Relaxed structures: Li2CuAs

In Li2CuAs, every As atom was replaced by P or Bi. Each began in the structure of Li2CuAs, and the atoms and the lattice relaxed within its symmetry.

Li2CuAs (F-43m), relaxed in PBEsol (VASP):
{"group": "F-43m", "cell": {"a": 5.907}, "sites": [["As", "4d", 0.25, 0.25, 0.75], ["Cu", "4b", 0, 0, 0.5], ["Li", "4a", 0, 0, 0], ["Li", "4c", 0.25, 0.25, 0.25]]}

Li2CuAs (F-43m), relaxed in BLYP (Quantum ESPRESSO):
{"group": "F-43m", "cell": {"a": 6.101}, "sites": [["As", "4d", 0.25, 0.25, 0.75], ["Cu", "4b", 0, 0, 0.5], ["Li", "4a", 0, 0, 0], ["Li", "4c", 0.25, 0.25, 0.25]]}

Li2CuAs (F-43m), relaxed in r2SCAN+D4 (VASP):
{"group": "F-43m", "cell": {"a": 5.903}, "sites": [["As", "4d", 0.25, 0.25, 0.75], ["Cu", "4b", 0, 0, 0.5], ["Li", "4a", 0, 0, 0], ["Li", "4c", 0.25, 0.25, 0.25]]}

Li2CuP (F-43m), relaxed in PBEsol (VASP):
{"group": "F-43m", "cell": {"a": 5.71}, "sites": [["Cu", "4b", 0, 0, 0.5], ["Li", "4a", 0, 0, 0], ["Li", "4c", 0.25, 0.25, 0.25], ["P", "4d", 0.25, 0.25, 0.75]]}

Li2CuP (F-43m), relaxed in BLYP (Quantum ESPRESSO):
{"group": "F-43m", "cell": {"a": 5.887}, "sites": [["Cu", "4b", 0, 0, 0.5], ["Li", "4a", 0, 0, 0], ["Li", "4c", 0.25, 0.25, 0.25], ["P", "4d", 0.25, 0.25, 0.75]]}

Li2CuP (F-43m), relaxed in r2SCAN+D4 (VASP):
{"group": "F-43m", "cell": {"a": 5.706}, "sites": [["Cu", "4b", 0, 0, 0.5], ["Li", "4a", 0, 0, 0], ["Li", "4c", 0.25, 0.25, 0.25], ["P", "4d", 0.25, 0.25, 0.75]]}

Li2CuBi (F-43m), relaxed in PBEsol (VASP):
{"group": "F-43m", "cell": {"a": 6.437}, "sites": [["Bi", "4d", 0.25, 0.25, 0.75], ["Cu", "4b", 0, 0, 0.5], ["Li", "4a", 0, 0, 0], ["Li", "4c", 0.25, 0.25, 0.25]]}

Li2CuBi (F-43m), relaxed in BLYP (Quantum ESPRESSO):
{"group": "F-43m", "cell": {"a": 6.657}, "sites": [["Bi", "4d", 0.25, 0.25, 0.75], ["Cu", "4b", 0, 0, 0.5], ["Li", "4a", 0, 0, 0], ["Li", "4c", 0.25, 0.25, 0.25]]}

Li2CuBi (F-43m), relaxed in r2SCAN+D4 (VASP):
{"group": "F-43m", "cell": {"a": 6.446}, "sites": [["Bi", "4d", 0.25, 0.25, 0.75], ["Cu", "4b", 0, 0, 0.5], ["Li", "4a", 0, 0, 0], ["Li", "4c", 0.25, 0.25, 0.25]]}

Li2CuP (F-43m), held on the lattice of Li2CuAs, relaxed in r2SCAN (VASP):
{"group": "F-43m", "cell": {"a": 5.931}, "sites": [["Cu", "4b", 0, 0, 0.5], ["Li", "4a", 0, 0, 0], ["Li", "4c", 0.25, 0.25, 0.25], ["P", "4d", 0.25, 0.25, 0.75]]}

Li2CuP (F-43m), held on the lattice of Li2CuAs, relaxed in PBEsol (VASP):
{"group": "F-43m", "cell": {"a": 5.907}, "sites": [["Cu", "4b", 0, 0, 0.5], ["Li", "4a", 0, 0, 0], ["Li", "4c", 0.25, 0.25, 0.25], ["P", "4d", 0.25, 0.25, 0.75]]}

Li2CuP (F-43m), held on the lattice of Li2CuAs, relaxed in BLYP (Quantum ESPRESSO):
{"group": "F-43m", "cell": {"a": 6.101}, "sites": [["Cu", "4b", 0, 0, 0.5], ["Li", "4a", 0, 0, 0], ["Li", "4c", 0.25, 0.25, 0.25], ["P", "4d", 0.25, 0.25, 0.75]]}

Li2CuP (F-43m), held on the lattice of Li2CuAs, relaxed in r2SCAN+D4 (VASP):
{"group": "F-43m", "cell": {"a": 5.903}, "sites": [["Cu", "4b", 0, 0, 0.5], ["Li", "4a", 0, 0, 0], ["Li", "4c", 0.25, 0.25, 0.25], ["P", "4d", 0.25, 0.25, 0.75]]}
